Relaxed structures: YP5

Films of YP5 with (001) faces were cut to different thicknesses. Each has the bulk's composition, and bare surfaces. The in-plane lattice was held at the bulk's, and all atoms relaxed.

YP5 (P21/m), relaxed in r2SCAN (our DFT code):
{"group": "P2_1/m", "cell": {"a": 4.97, "b": 9.418, "c": 5.367, "beta": 102.24}, "sites": [["P", "2e", 0.2809, 0.75, 0.8936], ["P", "4f", 0.2881, 0.0286, 0.4035], ["P", "4f", 0.3847, 0.0919, 0.0456], ["Y", "2e", 0.003, 0.75, 0.3474]]}

YP5 (P21/m), relaxed in GAM (VASP):
{"group": "P2_1/m", "cell": {"a": 5.034, "b": 9.318, "c": 5.375, "beta": 101.62}, "sites": [["P", "2e", 0.2885, 0.75, 0.8887], ["P", "4f", 0.2969, 0.0266, 0.4029], ["P", "4f", 0.3921, 0.0923, 0.0527], ["Y", "2e", 0.0032, 0.25, 0.6572]]}

YP5 (P21/m), relaxed in r2SCAN+rVV10 (our DFT code):
{"group": "P2_1/m", "cell": {"a": 4.939, "b": 9.399, "c": 5.351, "beta": 102.48}, "sites": [["P", "2e", 0.279, 0.75, 0.8952], ["P", "4f", 0.2867, 0.0294, 0.4032], ["P", "4f", 0.3836, 0.092, 0.0443], ["Y", "2e", 0.0048, 0.75, 0.3485]]}

The (001) surface of YP5 (P21/m), 5.2 Å film, relaxed in r2SCAN (our DFT code):
12
Lattice="4.9698 0 0 0 9.4177 0 0 0 17.1765" pbc="T T F"
P 3.324 7.063 5.644
P 2.779 5.234 6.656
P 2.779 8.892 6.656
P 1.068 5.508 7.927
P 1.068 8.618 7.927
Y 3.81 7.063 8.493
Y 3.71 2.354 8.683
P 1.482 0.799 9.249
P 1.482 3.909 9.249
P 4.74 0.526 10.521
P 4.74 4.183 10.521
P 4.196 2.354 11.532

The (001) surface of YP5 (P21/m), 5.2 Å film, relaxed in PBEsol (our DFT code):
12
Lattice="4.855 0 0 0 9.3464 0 0 0 17.1765" pbc="T T F"
P 3.347 7.01 5.712
P 2.736 5.182 6.69
P 2.736 8.838 6.69
P 0.994 5.468 7.927
P 0.994 8.551 7.927
Y 3.678 2.337 8.615
Y 3.668 7.01 8.561
P 1.497 0.795 9.25
P 1.497 3.878 9.25
P 4.609 0.509 10.487
P 4.609 4.164 10.487
P 3.998 2.337 11.465

The (001) surface of YP5 (P21/m), 5.2 Å film, relaxed in GAM (VASP):
12
Lattice="5.0337 0 0 0 9.3181 0 0 0 17.1765" pbc="T T F"
P 3.148 6.989 5.596
P 2.66 5.177 6.568
P 2.66 8.8 6.568
P 1.048 5.417 7.915
P 1.048 8.56 7.915
Y 3.732 6.989 8.305
Y 3.884 2.33 8.872
P 1.534 0.758 9.262
P 1.534 3.901 9.262
P 4.956 0.518 10.608
P 4.956 4.141 10.608
P 4.468 2.33 11.58

The (001) surface of YP5 (P21/m), 5.2 Å film, relaxed in r2SCAN+rVV10 (our DFT code):
12
Lattice="4.9383 0 0 0 9.3986 0 0 0 17.1765" pbc="T T F"
P 3.336 7.049 5.663
P 2.77 5.22 6.662
P 2.77 8.878 6.662
P 1.053 5.496 7.926
P 1.053 8.602 7.926
Y 3.776 7.049 8.518
Y 3.696 2.35 8.658
P 1.48 0.797 9.251
P 1.48 3.903 9.251
P 4.702 0.52 10.514
P 4.702 4.179 10.514
P 4.136 2.35 11.514

The (001) surface of YP5 (P21/m), 10.3 Å film, relaxed in r2SCAN (our DFT code):
24
Lattice="4.9698 0 0 0 9.4177 0 0 0 22.3407" pbc="T T F"
P 3.383 5.208 6.837
P 3.383 8.919 6.837
Y 3.861 2.354 7.249
P 4.851 7.063 7.74
P 1.771 5.622 8.172
P 1.771 8.504 8.172
P 0.672 0.87 8.8
P 0.672 3.839 8.8
P 2.192 2.354 9.385
Y 3.176 7.063 10.245
P 4.686 0.208 10.637
P 4.686 4.501 10.637
P 1.624 4.917 11.704
P 1.624 9.209 11.704
Y 3.133 2.354 12.096
P 4.117 7.063 12.956
P 0.667 5.579 13.541
P 0.667 8.547 13.541
P 4.538 0.914 14.169
P 4.538 3.795 14.169
P 1.458 2.354 14.6
Y 2.448 7.063 15.092
P 2.926 0.499 15.504
P 2.926 4.21 15.504

The (001) surface of YP5 (P21/m), 10.3 Å film, relaxed in PBEsol (our DFT code):
24
Lattice="4.855 0 0 0 9.3464 0 0 0 22.3407" pbc="T T F"
P 3.35 5.191 6.924
P 3.35 8.828 6.924
Y 3.754 2.337 7.225
P 4.697 7.01 7.796
P 1.712 5.6 8.24
P 1.712 8.42 8.24
P 0.632 0.897 8.802
P 0.632 3.776 8.802
P 2.2 2.337 9.423
Y 3.102 7.01 10.263
P 4.541 0.203 10.657
P 4.541 4.471 10.657
P 1.622 4.876 11.684
P 1.622 9.144 11.684
Y 3.062 2.337 12.078
P 3.963 7.01 12.917
P 0.677 5.57 13.539
P 0.677 8.45 13.539
P 4.451 0.926 14.1
P 4.451 3.747 14.1
P 1.467 2.337 14.545
Y 2.41 7.01 15.115
P 2.814 0.518 15.417
P 2.814 4.155 15.417

The (001) surface of YP5 (P21/m), 10.3 Å film, relaxed in GAM (VASP):
24
Lattice="5.0337 0 0 0 9.3181 0 0 0 22.3407" pbc="T T F"
P 3.411 5.225 6.977
P 3.411 8.752 6.977
Y 3.93 2.33 7.344
P 4.794 6.989 7.727
P 1.703 5.6 8.158
P 1.703 8.378 8.158
P 0.696 0.859 8.846
P 0.696 3.801 8.846
P 2.176 2.33 9.378
Y 3.171 6.989 10.2
P 4.793 0.208 10.644
P 4.793 4.451 10.644
P 1.597 4.867 11.697
P 1.597 9.11 11.697
Y 3.22 2.33 12.141
P 4.214 6.989 12.963
P 0.661 5.518 13.495
P 0.661 8.46 13.495
P 4.688 0.941 14.183
P 4.688 3.718 14.183
P 1.596 2.33 14.614
Y 2.46 6.989 14.997
P 2.979 0.566 15.363
P 2.979 4.093 15.363

The (001) surface of YP5 (P21/m), 10.3 Å film, relaxed in r2SCAN+rVV10 (our DFT code):
24
Lattice="4.9383 0 0 0 9.3986 0 0 0 22.3407" pbc="T T F"
P 3.367 5.199 6.832
P 3.367 8.899 6.832
Y 3.843 2.35 7.23
P 4.838 7.049 7.751
P 1.767 5.611 8.18
P 1.767 8.487 8.18
P 0.67 0.871 8.8
P 0.67 3.828 8.8
P 2.197 2.35 9.384
Y 3.163 7.049 10.251
P 4.649 0.213 10.638
P 4.649 4.487 10.638
P 1.62 4.912 11.703
P 1.62 9.186 11.703
Y 3.106 2.35 12.09
P 4.073 7.049 12.956
P 0.661 5.57 13.541
P 0.661 8.527 13.541
P 4.503 0.912 14.161
P 4.503 3.787 14.161
P 1.432 2.35 14.59
Y 2.426 7.049 15.11
P 2.902 0.5 15.508
P 2.902 4.2 15.508

The (001) surface of YP5 (P21/m), 15.5 Å film, relaxed in r2SCAN (our DFT code):
36
Lattice="4.9698 0 0 0 9.4177 0 0 0 27.5049" pbc="T T F"
P 3.362 5.209 6.828
P 3.362 8.918 6.828
Y 3.836 2.354 7.165
P 4.849 7.063 7.744
P 1.755 5.628 8.169
P 1.755 8.499 8.169
P 0.615 0.866 8.728
P 0.615 3.843 8.728
P 2.143 2.354 9.281
Y 3.181 7.063 10.265
P 4.628 0.238 10.579
P 4.628 4.471 10.579
P 1.561 4.957 11.607
P 1.561 9.17 11.607
Y 2.967 2.354 12.004
P 4.051 7.063 13.146
P 0.674 5.573 13.473
P 0.674 8.553 13.473
P 4.425 0.864 14.032
P 4.425 3.844 14.032
P 1.049 2.354 14.359
Y 2.132 7.063 15.501
P 3.539 0.248 15.898
P 3.539 4.461 15.898
P 0.471 4.946 16.926
P 0.471 9.18 16.926
Y 1.918 2.354 17.24
P 2.956 7.063 18.223
P 4.484 5.575 18.777
P 4.484 8.552 18.777
P 3.345 0.919 19.336
P 3.345 3.79 19.336
P 0.25 2.354 19.761
Y 1.264 7.063 20.34
P 1.737 0.5 20.677
P 1.737 4.209 20.677

The (001) surface of YP5 (P21/m), 15.5 Å film, relaxed in PBEsol (our DFT code):
36
Lattice="4.855 0 0 0 9.3464 0 0 0 27.5049" pbc="T T F"
P 3.367 5.196 6.971
P 3.367 8.823 6.971
Y 3.778 2.337 7.145
P 4.719 7.01 7.853
P 1.732 5.606 8.292
P 1.732 8.414 8.292
P 0.612 0.898 8.753
P 0.612 3.775 8.753
P 2.205 2.337 9.33
Y 3.145 7.01 10.336
P 4.499 0.26 10.616
P 4.499 4.413 10.616
P 1.566 4.915 11.612
P 1.566 9.105 11.612
Y 2.894 2.337 12.03
P 3.915 7.01 13.157
P 0.677 5.535 13.484
P 0.677 8.484 13.484
P 4.304 0.862 14.021
P 4.304 3.811 14.021
P 1.067 2.337 14.348
Y 2.088 7.01 15.475
P 3.416 0.242 15.893
P 3.416 4.432 15.893
P 0.483 4.933 16.888
P 0.483 9.086 16.888
Y 1.836 2.337 17.169
P 2.777 7.01 18.175
P 4.37 5.572 18.752
P 4.37 8.448 18.752
P 3.249 0.933 19.213
P 3.249 3.74 19.213
P 0.263 2.337 19.652
Y 1.203 7.01 20.36
P 1.615 0.523 20.534
P 1.615 4.15 20.534

The (001) surface of YP5 (P21/m), 15.5 Å film, relaxed in GAM (VASP):
36
Lattice="5.0337 0 0 0 9.3181 0 0 0 27.5049" pbc="T T F"
P 3.328 5.225 6.927
P 3.328 8.752 6.927
Y 3.848 2.33 7.252
P 4.733 6.989 7.68
P 1.631 5.601 8.111
P 1.631 8.377 8.111
P 0.597 0.86 8.764
P 0.597 3.799 8.764
P 2.082 2.33 9.278
Y 3.133 6.989 10.198
P 4.707 0.222 10.577
P 4.707 4.437 10.577
P 1.513 4.895 11.611
P 1.513 9.082 11.611
Y 2.998 2.33 12.02
P 4.137 6.989 13.125
P 0.649 5.521 13.444
P 0.649 8.456 13.444
P 4.516 0.862 14.061
P 4.516 3.797 14.061
P 1.028 2.33 14.38
Y 2.167 6.989 15.485
P 3.652 0.236 15.894
P 3.652 4.423 15.894
P 0.458 4.882 16.928
P 0.458 9.096 16.928
Y 2.032 2.33 17.307
P 3.083 6.989 18.227
P 4.567 5.519 18.74
P 4.567 8.458 18.74
P 3.534 0.941 19.394
P 3.534 3.718 19.394
P 0.432 2.33 19.825
Y 1.317 6.989 20.253
P 1.837 0.566 20.578
P 1.837 4.093 20.578

The (001) surface of YP5 (P21/m), 15.5 Å film, relaxed in r2SCAN+rVV10 (our DFT code):
36
Lattice="4.9383 0 0 0 9.3986 0 0 0 27.5049" pbc="T T F"
P 3.377 5.207 6.855
P 3.377 8.891 6.855
Y 3.841 2.35 7.152
P 4.834 7.049 7.784
P 1.771 5.625 8.21
P 1.771 8.473 8.21
P 0.632 0.864 8.727
P 0.632 3.835 8.727
P 2.166 2.35 9.284
Y 3.179 7.049 10.291
P 4.606 0.247 10.58
P 4.606 4.452 10.58
P 1.565 4.949 11.612
P 1.565 9.149 11.612
Y 2.952 2.35 12.005
P 4.021 7.049 13.157
P 0.677 5.56 13.477
P 0.677 8.538 13.477
P 4.39 0.86 14.028
P 4.39 3.839 14.028
P 1.046 2.35 14.348
Y 2.115 7.049 15.5
P 3.502 0.25 15.893
P 3.502 4.45 15.893
P 0.461 4.947 16.925
P 0.461 9.151 16.925
Y 1.888 2.35 17.214
P 2.901 7.049 18.221
P 4.435 5.564 18.778
P 4.435 8.534 18.778
P 3.296 0.926 19.295
P 3.296 3.774 19.295
P 0.233 2.35 19.721
Y 1.226 7.049 20.353
P 1.69 0.507 20.65
P 1.69 4.192 20.65
